Relaxed structures: Mg2TeO5

In Mg2TeO5, a fraction x of the Te atoms was replaced by Mo. Every composition used one cell of 16 atoms with 2 of these sites, and the atoms and the lattice relaxed.

Mg2TeO5 (Cmcm), relaxed in HSE06 (our DFT code):
{"group": "Cmcm", "cell": {"a": 3.856, "b": 10.176, "c": 9.898}, "sites": [["Mg", "8f", 0, 0.1374, 0.5671], ["O", "4c", 0, 0.2778, 0.75], ["O", "8f", 0, 0.0519, 0.117], ["O", "8f", 0, 0.3033, 0.1025], ["Te", "4c", 0, 0.1799, 0.25]]}

Mg2TeO5 (Cmcm), relaxed in GAM (VASP):
{"group": "Cmcm", "cell": {"a": 3.887, "b": 10.287, "c": 9.99}, "sites": [["Mg", "8f", 0, 0.1357, 0.569], ["O", "4c", 0, 0.2746, 0.75], ["O", "8f", 0, 0.0534, 0.1167], ["O", "8f", 0, 0.3046, 0.1033], ["Te", "4c", 0, 0.1808, 0.25]]}

Mg2TeO5 (Cmcm), relaxed in HSEsol (our DFT code):
{"group": "Cmcm", "cell": {"a": 3.834, "b": 10.111, "c": 9.836}, "sites": [["Mg", "8f", 0, 0.138, 0.5667], ["O", "4c", 0, 0.278, 0.75], ["O", "8f", 0, 0.0512, 0.1169], ["O", "8f", 0, 0.3028, 0.1021], ["Te", "4c", 0, 0.1794, 0.25]]}

Mg4MoTeO10 (Amm2), relaxed in PBEsol (our DFT code):
{"group": "Amm2", "cell": {"a": 9.892, "b": 3.863, "c": 10.109}, "sites": [["Mg", "4c", 0.1868, 0, 0.8575], ["Mg", "4c", 0.3143, 0, 0.1427], ["Mo", "2b", 0.5, 0, 0.8175], ["O", "2a", 0, 0, 0.7245], ["O", "2b", 0.5, 0, 0.2769], ["O", "4c", 0.1347, 0, 0.0472], ["O", "4c", 0.1504, 0, 0.3022], ["O", "4c", 0.3429, 0, 0.7006], ["O", "4c", 0.3756, 0, 0.9521], ["Te", "2a", 0, 0, 0.1765]]}

Mg4MoTeO10 (Amm2), relaxed in r2SCAN (our DFT code):
{"group": "Amm2", "cell": {"a": 9.892, "b": 3.853, "c": 10.071}, "sites": [["Mg", "4c", 0.1866, 0, 0.8585], ["Mg", "4c", 0.3136, 0, 0.1424], ["Mo", "2b", 0.5, 0, 0.8173], ["O", "2a", 0, 0, 0.7221], ["O", "2b", 0.5, 0, 0.2741], ["O", "4c", 0.1338, 0, 0.048], ["O", "4c", 0.1491, 0, 0.3031], ["O", "4c", 0.3418, 0, 0.7006], ["O", "4c", 0.3756, 0, 0.952], ["Te", "2a", 0, 0, 0.1774]]}

Mg4MoTeO10 (Amm2), relaxed in GAM (VASP):
{"group": "Amm2", "cell": {"a": 10.028, "b": 3.862, "c": 10.207}, "sites": [["Mg", "4c", 0.1849, 0, 0.8588], ["Mg", "4c", 0.3131, 0, 0.1413], ["Mo", "2b", 0.5, 0, 0.8206], ["O", "2a", 0, 0, 0.7202], ["O", "2b", 0.5, 0, 0.2773], ["O", "4c", 0.1334, 0, 0.0479], ["O", "4c", 0.1465, 0, 0.3011], ["O", "4c", 0.3427, 0, 0.7018], ["O", "4c", 0.3755, 0, 0.9523], ["Te", "2a", 0, 0, 0.1754]]}

Mg4MoTeO10 (Amm2), relaxed in HSEsol (our DFT code):
{"group": "Amm2", "cell": {"a": 9.828, "b": 3.813, "c": 10.021}, "sites": [["Mg", "4c", 0.1871, 0, 0.8584], ["Mg", "4c", 0.3133, 0, 0.1427], ["Mo", "2b", 0.5, 0, 0.8188], ["O", "2a", 0, 0, 0.7189], ["O", "2b", 0.5, 0, 0.2765], ["O", "4c", 0.1338, 0, 0.0477], ["O", "4c", 0.148, 0, 0.3017], ["O", "4c", 0.3429, 0, 0.7021], ["O", "4c", 0.3763, 0, 0.9522], ["Te", "2a", 0, 0, 0.1764]]}

Mg2MoO5 (Cmcm), relaxed in HSE06 (our DFT code):
{"group": "Cmcm", "cell": {"a": 3.8, "b": 10.024, "c": 9.915}, "sites": [["Mg", "8f", 0, 0.145, 0.5599], ["Mo", "4c", 0, 0.1772, 0.25], ["O", "4c", 0, 0.2819, 0.75], ["O", "8f", 0, 0.0455, 0.1254], ["O", "8f", 0, 0.299, 0.0947]]}

Mg2MoO5 (Cmcm), relaxed in HSEsol (our DFT code):
{"group": "Cmcm", "cell": {"a": 3.787, "b": 9.947, "c": 9.836}, "sites": [["Mg", "8f", 0, 0.1448, 0.5601], ["Mo", "4c", 0, 0.1787, 0.25], ["O", "4c", 0, 0.2799, 0.75], ["O", "8f", 0, 0.0459, 0.1254], ["O", "8f", 0, 0.2997, 0.0939]]}
